Relaxed structures: Cd2Zn2SeTe3

One point defect at a time was put into Cd2Zn2SeTe3: Zn vacancy; Te-on-Se antisite. The perfect cell has 32 atoms. Its lattice was held, and the atoms relaxed.

Cd2Zn2SeTe3 (Pmm2), relaxed in PBE (VASP):
{"group": "Pmm2", "cell": {"a": 4.449, "b": 8.858, "c": 6.319}, "sites": [["Cd", "1a", 0, 0, 0.0078], ["Cd", "1b", 0, 0.5, 0.9747], ["Se", "1d", 0.5, 0.5, 0.7295], ["Te", "1c", 0.5, 0, 0.73], ["Te", "2g", 0, 0.2581, 0.2711], ["Zn", "2h", 0.5, 0.2628, 0.5079]]}

A neutral Zn vacancy in Cd2Zn2SeTe3 (Pmm2), 32-atom cell, relaxed in PBE (VASP):
31
Lattice="0 8.858 6.3195 0 -8.858 6.3195 8.8987 0 6.3195" pbc="T T T"
Te 0.006 -2.288 1.663
Te 0.015 2.291 1.709
Zn 2.225 2.313 3.288
Te 2.225 -0.039 4.65
Cd 0.078 4.391 6.091
Cd 4.476 -0.087 6.435
Te 4.434 -6.567 8.029
Te 0.006 2.282 8.038
Te 4.444 2.282 8.038
Te 4.444 6.57 7.983
Te 0.136 -2.281 8.171
Te 4.314 -2.281 8.171
Zn 6.671 -6.514 9.528
Zn 6.633 -2.334 9.453
Zn 6.677 2.344 9.528
Zn 2.225 6.527 9.519
Zn 6.715 6.524 9.453
Zn 2.225 2.344 9.609
Te 2.225 -0.036 10.791
Se 2.225 -4.449 10.863
Se 6.675 -4.412 10.933
Te 6.677 -0.006 10.923
Se 6.673 4.446 10.933
Se 2.225 4.466 10.968
Cd 4.372 -4.467 12.411
Cd 8.876 -4.326 12.53
Cd 4.472 4.532 12.53
Cd 0.074 0.025 12.627
Cd 4.376 0.025 12.627
Cd 8.872 -0.087 12.754
Te 6.671 -0.006 17.242

A neutral Te-on-Se antisite in Cd2Zn2SeTe3 (Pmm2), 32-atom cell, relaxed in PBE (VASP):
{"group": "Fmm2", "cell": {"a": 17.716, "b": 17.797, "c": 12.639}, "sites": [["Cd", "8c", 0, 0.124, 0.6373], ["Cd", "8c", 0, 0.1312, 0.1322], ["Cd", "16e", 0.2492, 0.1256, 0.122], ["Se", "4a", 0, 0, 0.7603], ["Se", "8c", 0, 0.2481, 0.7606], ["Te", "4a", 0, 0, 0.2592], ["Te", "8b", 0.25, 0.25, 0.2603], ["Te", "8d", 0.2478, 0, 0.7597], ["Te", "16e", 0.1218, 0.1256, 0.9877], ["Te", "16e", 0.1219, 0.126, 0.4912], ["Zn", "8d", 0.1177, 0, 0.8709], ["Zn", "8d", 0.1254, 0, 0.3767], ["Zn", "16e", 0.119, 0.2498, 0.3703]]}
